Relaxed structures: CdZnSn2O6

Shear strain was applied to CdZnSn2O6 between [1-100] and [0001]. The strain is the decrease of the right angle between them, in hundredths of a radian. Only the atoms relaxed in the strained cells.

CdZnSn2O6 (R3), relaxed in PBEsol (GPAW):
{"group": "R3", "cell": {"a": 5.399, "c": 14.374}, "sites": [["Cd", "3a", 0, 0, 0.6297], ["O", "9b", 0.0012, 0.3101, 0.7551], ["O", "9b", 0.0635, 0.7045, 0.9147], ["Sn", "3a", 0, 0, 0.1503], ["Sn", "3a", 0, 0, 0.847], ["Zn", "3a", 0, 0, 0.3637]]}

CdZnSn2O6 (R3), +1.12% shear strain between [1-100] and [0001], relaxed in PBEsol (GPAW):
10
Lattice="-1.5854 -4.8 -2.6995 3.0903 -4.7739 0 -1.5854 -4.8 2.6995" pbc="T T T"
O 0.074 -6.021 -2.07
O -1.607 -8.326 -1.03
O 1.633 -8.299 -0.838
Sn -0.068 -12.214 0
Zn -0.041 -9.146 0
Cd -0.037 -5.323 0
Sn -0.012 -2.199 0
O -1.896 -6.029 0.929
O 1.698 -6.002 1.144
O -0.146 -8.311 1.867

CdZnSn2O6 (R3), +2.25% shear strain between [1-100] and [0001], relaxed in PBEsol (GPAW):
10
Lattice="-1.6124 -4.8089 -2.6995 3.0632 -4.7563 0 -1.6124 -4.8089 2.6995" pbc="T T T"
O 0.028 -6.024 -2.068
O -1.65 -8.34 -1.032
O 1.592 -8.285 -0.836
Sn -0.137 -12.213 -0.001
Zn -0.083 -9.144 0
Cd -0.074 -5.324 0
Sn -0.025 -2.2 -0.001
O -1.937 -6.042 0.926
O 1.66 -5.988 1.147
O -0.183 -8.31 1.865

CdZnSn2O6 (R3), +3.38% shear strain between [1-100] and [0001], relaxed in PBEsol (GPAW):
10
Lattice="-1.6395 -4.8177 -2.6995 3.0361 -4.7386 0 -1.6395 -4.8177 2.6995" pbc="T T T"
O -0.019 -6.028 -2.064
O -1.693 -8.354 -1.034
O 1.551 -8.271 -0.834
Sn -0.206 -12.212 -0.001
Zn -0.124 -9.14 -0.001
Cd -0.111 -5.327 0.001
Sn -0.038 -2.201 -0.001
O -1.978 -6.055 0.923
O 1.623 -5.973 1.149
O -0.22 -8.308 1.862
